Relaxed structures: TiO2

In TiO2, every Ti atom was replaced by Ge or Zr. Each began in the structure of TiO2, and the atoms and the lattice relaxed within its symmetry.

TiO2 (Pbcn), relaxed in PBEsol (CP2K):
{"group": "Pbcn", "cell": {"a": 4.548, "b": 5.508, "c": 4.894}, "sites": [["O", "8d", 0.2288, 0.1173, 0.4199], ["Ti", "4c", 0, 0.1761, 0.75]]}

ZrO2 (Pbcn), held on the lattice of TiO2, relaxed in PBE (VASP):
{"group": "Pbcn", "cell": {"a": 4.583, "b": 5.575, "c": 4.931}, "sites": [["O", "8d", 0.2477, 0.0593, 0.4757], ["Zr", "4c", 0, 0.2281, 0.75]]}
